Relaxed structures: SrScSn

In SrScSn, every Sn atom was replaced by Ga or Sb. Each began in the structure of SrScSn, and the atoms and the lattice relaxed within its symmetry.

SrScSn (P4/nmm), relaxed in PBEsol (our DFT code):
{"group": "P4/nmm", "origin": 2, "cell": {"a": 4.772, "c": 8.03}, "sites": [["Sc", "2a", 0.25, 0.75, 0], ["Sn", "2c", 0.25, 0.25, 0.2215], ["Sr", "2c", 0.25, 0.25, 0.6554]]}

SrScSn (P4/nmm), relaxed in vdW-DF-cx (VASP):
{"group": "P4/nmm", "origin": 2, "cell": {"a": 4.78, "c": 8.053}, "sites": [["Sc", "2a", 0.25, 0.75, 0], ["Sn", "2c", 0.25, 0.25, 0.2228], ["Sr", "2c", 0.25, 0.25, 0.6552]]}

SrScSn (P4/nmm), relaxed in GAM (VASP) (doubtful: it relaxed to a cell whose proportions differ from the given one's by over 8%):
{"group": "P4/nmm", "origin": 2, "cell": {"a": 4.761, "c": 8.682}, "sites": [["Sc", "2a", 0.25, 0.75, 0], ["Sn", "2c", 0.25, 0.25, 0.2361], ["Sr", "2c", 0.25, 0.25, 0.6683]]}

SrScGa (P4/nmm), relaxed in GAM (VASP) (doubtful: it relaxed to a cell whose proportions differ from the given one's by over 8%):
{"group": "P4/nmm", "origin": 2, "cell": {"a": 4.733, "c": 7.962}, "sites": [["Ga", "2c", 0.25, 0.25, 0.223], ["Sc", "2a", 0.25, 0.75, 0], ["Sr", "2c", 0.25, 0.25, 0.6524]]}

SrScSb (P4/nmm), relaxed in vdW-DF-cx (VASP):
{"group": "P4/nmm", "origin": 2, "cell": {"a": 4.532, "c": 8.547}, "sites": [["Sb", "2c", 0.25, 0.25, 0.2361], ["Sc", "2a", 0.25, 0.75, 0], ["Sr", "2c", 0.25, 0.25, 0.654]]}

SrScSb (P4/nmm), relaxed in GAM (VASP):
{"group": "P4/nmm", "origin": 2, "cell": {"a": 4.602, "c": 8.889}, "sites": [["Sb", "2c", 0.25, 0.25, 0.2373], ["Sc", "2a", 0.25, 0.75, 0], ["Sr", "2c", 0.25, 0.25, 0.6649]]}

SrScGa (P4/nmm), held on the lattice of SrScSn, relaxed in PBEsol (our DFT code):
{"group": "P4/nmm", "origin": 2, "cell": {"a": 4.772, "c": 8.03}, "sites": [["Ga", "2c", 0.25, 0.25, 0.1966], ["Sc", "2a", 0.25, 0.75, 0], ["Sr", "2c", 0.25, 0.25, 0.6572]]}

SrScGa (P4/nmm), held on the lattice of SrScSn, relaxed in GAM (VASP) (doubtful: it relaxed to a cell whose proportions differ from the given one's by over 8%):
{"group": "P4/nmm", "origin": 2, "cell": {"a": 4.761, "c": 8.686}, "sites": [["Ga", "2c", 0.25, 0.25, 0.2186], ["Sc", "2a", 0.25, 0.75, 0], ["Sr", "2c", 0.25, 0.25, 0.6612]]}

SrScGa (P4/nmm), held on the lattice of SrScSn, relaxed in r2SCAN (our DFT code):
{"group": "P4/nmm", "origin": 2, "cell": {"a": 4.787, "c": 8.272}, "sites": [["Ga", "2c", 0.25, 0.25, 0.1929], ["Sc", "2a", 0.25, 0.75, 0], ["Sr", "2c", 0.25, 0.25, 0.6629]]}
